Relaxed structures: TiSi2O6

A uniaxial stress strained TiSi2O6 along [010]. Positive strain is tensile. Indices refer to the conventional cell of the ordered crystal (C2). The atoms and the rest of the lattice relaxed, so that the only stress is the imposed one.

TiSi2O6 (C2), -1.2% uniaxial strain along [010], relaxed in PBE (VASP):
{"group": "C2", "cell": {"a": 9.49, "b": 4.997, "c": 5.766, "beta": 91.34}, "sites": [["O", "4c", 0.1027, 0.3274, 0.1987], ["O", "4c", 0.1214, 0.7376, 0.8343], ["O", "4c", 0.2223, 0.9323, 0.4393], ["Si", "4c", 0.2453, 0.2347, 0.3404], ["Ti", "2a", 0, 0.5357, 0]]}

TiSi2O6 (C2), -2.4% uniaxial strain along [010], relaxed in PBE (VASP):
{"group": "C2", "cell": {"a": 9.502, "b": 4.937, "c": 5.759, "beta": 91.5}, "sites": [["O", "4c", 0.1024, 0.3291, 0.1994], ["O", "4c", 0.1217, 0.7434, 0.8343], ["O", "4c", 0.2233, 0.9242, 0.4331], ["Si", "4c", 0.2451, 0.2332, 0.3399], ["Ti", "2a", 0, 0.5401, 0]]}

TiSi2O6 (C2), -3.6% uniaxial strain along [010], relaxed in PBE (VASP):
{"group": "C2", "cell": {"a": 9.514, "b": 4.876, "c": 5.753, "beta": 91.63}, "sites": [["O", "4c", 0.1022, 0.3304, 0.1999], ["O", "4c", 0.1219, 0.7489, 0.8342], ["O", "4c", 0.2243, 0.9168, 0.4278], ["Si", "4c", 0.245, 0.2319, 0.3393], ["Ti", "2a", 0, 0.5441, 0]]}

TiSi2O6 (C2), -3.6% uniaxial strain along [010], other dimensions held, relaxed in PBE (VASP):
{"group": "C2", "cell": {"a": 9.479, "b": 4.876, "c": 5.774, "beta": 91.15}, "sites": [["O", "4c", 0.1003, 0.3299, 0.2027], ["O", "4c", 0.1235, 0.7483, 0.8372], ["O", "4c", 0.2239, 0.9182, 0.43], ["Si", "4c", 0.2439, 0.2325, 0.3394], ["Ti", "2a", 0, 0.5421, 0]]}
